Relaxed structures: PtRh2Zn

In PtRh2Zn, every Zn atom was replaced by Cu, Ga or Cd. Each began in the structure of PtRh2Zn, and the atoms and the lattice relaxed within its symmetry.

PtRh2Zn (Cmmm), relaxed in r2SCAN (our DFT code):
{"group": "Cmmm", "cell": {"a": 5.502, "b": 7.494, "c": 2.725}, "sites": [["Pt", "2c", 0, 0.5, 0.5], ["Rh", "4e", 0.25, 0.25, 0], ["Zn", "2d", 0, 0, 0.5]]}

PtRh2Zn (Cmmm), relaxed in r2SCAN+SOC (our DFT code):
{"group": "Cmmm", "cell": {"a": 5.503, "b": 7.493, "c": 2.724}, "sites": [["Pt", "2c", 0, 0.5, 0.5], ["Rh", "4e", 0.25, 0.25, 0], ["Zn", "2d", 0, 0, 0.5]]}

PtRh2Zn (Cmmm), relaxed in HSE03 (our DFT code):
{"group": "Cmmm", "cell": {"a": 5.556, "b": 7.417, "c": 2.715}, "sites": [["Pt", "2c", 0, 0.5, 0.5], ["Rh", "4e", 0.25, 0.25, 0], ["Zn", "2d", 0, 0, 0.5]]}

PtRh2Zn (Cmmm), relaxed in vdW-DF2 (SIESTA):
{"group": "Cmmm", "cell": {"a": 5.743, "b": 7.766, "c": 2.846}, "sites": [["Pt", "2c", 0, 0.5, 0.5], ["Rh", "4e", 0.25, 0.25, 0], ["Zn", "2d", 0, 0, 0.5]]}

PtRh2Cu (Cmmm), relaxed in PBEsol (our DFT code):
{"group": "Cmmm", "cell": {"a": 5.296, "b": 7.643, "c": 2.67}, "sites": [["Cu", "2d", 0, 0, 0.5], ["Pt", "2c", 0, 0.5, 0.5], ["Rh", "4e", 0.25, 0.25, 0]]}

PtRh2Cu (Cmmm), relaxed in r2SCAN+SOC (our DFT code):
{"group": "Cmmm", "cell": {"a": 5.335, "b": 7.664, "c": 2.686}, "sites": [["Cu", "2d", 0, 0, 0.5], ["Pt", "2c", 0, 0.5, 0.5], ["Rh", "4e", 0.25, 0.25, 0]]}

PtRh2Cu (Cmmm), relaxed in HSE06 (our DFT code):
{"group": "Cmmm", "cell": {"a": 5.36, "b": 7.646, "c": 2.667}, "sites": [["Cu", "2d", 0, 0, 0.5], ["Pt", "2c", 0, 0.5, 0.5], ["Rh", "4e", 0.25, 0.25, 0]]}

PtRh2Cu (Cmmm), relaxed in HSE03 (our DFT code):
{"group": "Cmmm", "cell": {"a": 5.365, "b": 7.642, "c": 2.672}, "sites": [["Cu", "2d", 0, 0, 0.5], ["Pt", "2c", 0, 0.5, 0.5], ["Rh", "4e", 0.25, 0.25, 0]]}

PtRh2Ga (Cmmm), relaxed in PBEsol (our DFT code):
{"group": "Cmmm", "cell": {"a": 5.555, "b": 7.262, "c": 2.768}, "sites": [["Ga", "2d", 0, 0, 0.5], ["Pt", "2c", 0, 0.5, 0.5], ["Rh", "4e", 0.25, 0.25, 0]]}

PtRh2Ga (Cmmm), relaxed in r2SCAN+SOC (our DFT code):
{"group": "Cmmm", "cell": {"a": 5.579, "b": 7.279, "c": 2.788}, "sites": [["Ga", "2d", 0, 0, 0.5], ["Pt", "2c", 0, 0.5, 0.5], ["Rh", "4e", 0.25, 0.25, 0]]}

PtRh2Ga (Cmmm), relaxed in HSE06 (our DFT code):
{"group": "Cmmm", "cell": {"a": 5.562, "b": 7.25, "c": 2.779}, "sites": [["Ga", "2d", 0, 0, 0.5], ["Pt", "2c", 0, 0.5, 0.5], ["Rh", "4e", 0.25, 0.25, 0]]}

PtRh2Ga (Cmmm), relaxed in HSE03 (our DFT code):
{"group": "Cmmm", "cell": {"a": 5.566, "b": 7.259, "c": 2.781}, "sites": [["Ga", "2d", 0, 0, 0.5], ["Pt", "2c", 0, 0.5, 0.5], ["Rh", "4e", 0.25, 0.25, 0]]}

PtRh2Cd (Cmmm), relaxed in PBEsol (our DFT code):
{"group": "Cmmm", "cell": {"a": 5.593, "b": 7.763, "c": 2.757}, "sites": [["Cd", "2d", 0, 0, 0.5], ["Pt", "2c", 0, 0.5, 0.5], ["Rh", "4e", 0.25, 0.25, 0]]}

PtRh2Cd (Cmmm), relaxed in r2SCAN+SOC (our DFT code):
{"group": "Cmmm", "cell": {"a": 5.656, "b": 7.757, "c": 2.781}, "sites": [["Cd", "2d", 0, 0, 0.5], ["Pt", "2c", 0, 0.5, 0.5], ["Rh", "4e", 0.25, 0.25, 0]]}

PtRh2Cd (Cmmm), relaxed in HSE06 (our DFT code):
{"group": "Cmmm", "cell": {"a": 5.698, "b": 7.669, "c": 2.766}, "sites": [["Cd", "2d", 0, 0, 0.5], ["Pt", "2c", 0, 0.5, 0.5], ["Rh", "4e", 0.25, 0.25, 0]]}

PtRh2Cd (Cmmm), relaxed in HSE03 (our DFT code):
{"group": "Cmmm", "cell": {"a": 5.696, "b": 7.683, "c": 2.77}, "sites": [["Cd", "2d", 0, 0, 0.5], ["Pt", "2c", 0, 0.5, 0.5], ["Rh", "4e", 0.25, 0.25, 0]]}

PtRh2Cd (Cmmm), relaxed in vdW-DF2 (SIESTA):
{"group": "Cmmm", "cell": {"a": 5.919, "b": 8.06, "c": 2.917}, "sites": [["Cd", "2d", 0, 0, 0.5], ["Pt", "2c", 0, 0.5, 0.5], ["Rh", "4e", 0.25, 0.25, 0]]}

PtRh2Cd (Cmmm), held on the lattice of PtRh2Zn, relaxed in r2SCAN (our DFT code):
{"group": "Cmmm", "cell": {"a": 5.501, "b": 7.494, "c": 2.725}, "sites": [["Cd", "2d", 0, 0, 0.5], ["Pt", "2c", 0, 0.5, 0.5], ["Rh", "4e", 0.25, 0.25, 0]]}

PtRh2Cd (Cmmm), held on the lattice of PtRh2Zn, relaxed in PBEsol (our DFT code):
{"group": "Cmmm", "cell": {"a": 5.457, "b": 7.495, "c": 2.705}, "sites": [["Cd", "2d", 0, 0, 0.5], ["Pt", "2c", 0, 0.5, 0.5], ["Rh", "4e", 0.25, 0.25, 0]]}

PtRh2Cd (Cmmm), held on the lattice of PtRh2Zn, relaxed in r2SCAN+SOC (our DFT code):
{"group": "Cmmm", "cell": {"a": 5.503, "b": 7.494, "c": 2.724}, "sites": [["Cd", "2d", 0, 0, 0.5], ["Pt", "2c", 0, 0.5, 0.5], ["Rh", "4e", 0.25, 0.25, 0]]}

PtRh2Cd (Cmmm), held on the lattice of PtRh2Zn, relaxed in HSE06 (our DFT code):
{"group": "Cmmm", "cell": {"a": 5.561, "b": 7.403, "c": 2.711}, "sites": [["Cd", "2d", 0, 0, 0.5], ["Pt", "2c", 0, 0.5, 0.5], ["Rh", "4e", 0.25, 0.25, 0]]}

PtRh2Cd (Cmmm), held on the lattice of PtRh2Zn, relaxed in HSE03 (our DFT code):
{"group": "Cmmm", "cell": {"a": 5.557, "b": 7.416, "c": 2.715}, "sites": [["Cd", "2d", 0, 0, 0.5], ["Pt", "2c", 0, 0.5, 0.5], ["Rh", "4e", 0.25, 0.25, 0]]}
